Relaxed structures: ScIn2GaO6

One point defect at a time was put into ScIn2GaO6: Ga vacancy; In-on-Ga antisite; In vacancy (site 1 of 2). The perfect cell has 40 atoms. Its lattice was held, and the atoms relaxed.

A neutral Ga vacancy in ScIn2GaO6 (R3), 40-atom cell, spin-polarized, relaxed in PBEsol (VASP):
{"group": "R3", "cell": {"a": 10.694, "c": 14.173}, "sites": [["Ga", "9b", 0, 0.5007, 0.646], ["In", "3a", 0, 0, 0.1389], ["In", "3a", 0, 0, 0.3552], ["In", "9b", 0.0036, 0.5048, 0.141], ["In", "9b", 0.0064, 0.5018, 0.3556], ["O", "9b", 0.0007, 0.1496, 0.7595], ["O", "9b", 0.0017, 0.6409, 0.7452], ["O", "9b", 0.0105, 0.3404, 0.5867], ["O", "9b", 0.0156, 0.8195, 0.5807], ["O", "9b", 0.0237, 0.1904, 0.0795], ["O", "9b", 0.157, 0.6685, 0.5847], ["O", "9b", 0.1613, 0.1501, 0.2498], ["O", "9b", 0.1676, 0.4748, 0.0824], ["Sc", "3a", 0, 0, 0.8526], ["Sc", "9b", 0.0045, 0.5007, 0.858]]}

A neutral In-on-Ga antisite in ScIn2GaO6 (R3), 40-atom cell, relaxed in PBEsol (VASP):
{"group": "R3", "cell": {"a": 10.694, "c": 14.173}, "sites": [["Ga", "9b", 0.1669, 0.3341, 0.9792], ["In", "3a", 0, 0, 0.1424], ["In", "3a", 0, 0, 0.3568], ["In", "3a", 0, 0, 0.6421], ["In", "9b", 0.1667, 0.8321, 0.4745], ["In", "9b", 0.1688, 0.8303, 0.6899], ["O", "9b", 0.0046, 0.1484, 0.7525], ["O", "9b", 0.012, 0.3404, 0.5859], ["O", "9b", 0.0148, 0.8284, 0.5815], ["O", "9b", 0.0266, 0.6916, 0.0798], ["O", "9b", 0.0276, 0.1905, 0.0809], ["O", "9b", 0.1585, 0.6691, 0.5849], ["O", "9b", 0.1618, 0.1509, 0.2505], ["O", "9b", 0.1659, 0.4748, 0.0825], ["Sc", "3a", 0, 0, 0.8605], ["Sc", "9b", 0.0043, 0.5016, 0.8571]]}

A neutral In vacancy (site 1 of 2) in ScIn2GaO6 (R3), 40-atom cell, spin-polarized, relaxed in PBEsol (VASP):
{"group": "R3", "cell": {"a": 10.694, "c": 14.173}, "sites": [["Ga", "3a", 0, 0, 0.6463], ["Ga", "9b", 0.165, 0.8283, 0.9767], ["In", "3a", 0, 0, 0.1684], ["In", "9b", 0.1659, 0.8318, 0.4742], ["In", "9b", 0.1671, 0.3367, 0.6907], ["O", "9b", 0.0168, 0.846, 0.582], ["O", "9b", 0.0168, 0.3447, 0.5846], ["O", "9b", 0.0257, 0.6897, 0.0789], ["O", "9b", 0.026, 0.1878, 0.0858], ["O", "9b", 0.141, 0, 0.7469], ["O", "9b", 0.1443, 0.4471, 0.0786], ["O", "9b", 0.1594, 0.6722, 0.5846], ["O", "9b", 0.1683, 0.6762, 0.9123], ["Sc", "3a", 0, 0, 0.8591], ["Sc", "9b", 0.1677, 0.8313, 0.1945]]}
